Crystal record: Cu4SiCS6 (C2)

This crystal was derived from Li4SiCS6 (C2; itself made from Li2CO3 by substitution) by replacing Li by Cu.

We optimised the atoms and lattice with plane-wave PBEsol in GPAW, keeping the symmetry. We then ran r2SCAN+D4 (VASP) on the result. For comparison we relaxed it with the machine-learned potential PET-OMat-S+D3(BJ).

Computing times, on virtual CPUs of a shared server
Method | k-points | One run
PBEsol (GPAW) | 5×5×5 | 4.7 min on 2 CPUs
r2SCAN+D4 (VASP) | 5×5×5 | not given
PET-OMat-S+D3(BJ) | n/a | under 1 s on 1 CPU
One run is the wall time to compute the 12-atom cell from scratch, at fixed geometry with those k-points, plus any analysis of its bands, orbitals and charges, which differs between methods.

An atom moved by 0.8 Å as the cell relaxed, so its bonds may not be those that it was built with. The cell's proportions changed by 24% as it relaxed. The formation energy's elemental references include diamond-cubic C and the S8 molecule. In PBEsol, the valence edge lies off the points of symmetry and was only roughly located, which at times puts the hole mass 10% or more off.

Monoclinic, C2 (No. 5), with a = 10.642 Å, b = 6.110 Å, c = 7.341 Å, β = 119.0°
Cu 4c (0.1996, 0.414, 0.598), 4c (0.2171, 0.584, 0.142)
C 2b (0, 0.895, 1/2)
Si 2a (0, 0.098, 0)
S 2a (0, 0.432, 0), 2b (0, 0.618, 1/2), 4c (0.1817, 0.936, 0.037), 4c (0.1421, 0.045, 0.503)

Band gap (eV): PBEsol gives 0.70, r2SCAN+D4 gives 0.84
Formation energy (eV/atom): PBEsol gives −0.131, PET-OMat-S+D3(BJ) gives −0.152
Volume per atom (Å³): PBEsol gives 17.39, PET-OMat-S+D3(BJ) gives 17.28
Bulk modulus (GPa): PET-OMat-S+D3(BJ) gives 62
Harmonic-mean hole mass (m_e): PBEsol gives 0.60

In PBEsol the gap is indirect; the valence edge is mainly Cu d and S p; the conduction edge is mainly S p, Cu d and C p.

At 0 K, PET-OMat-S+D3(BJ) finds no imaginary vibration in a supercell of 48 atoms.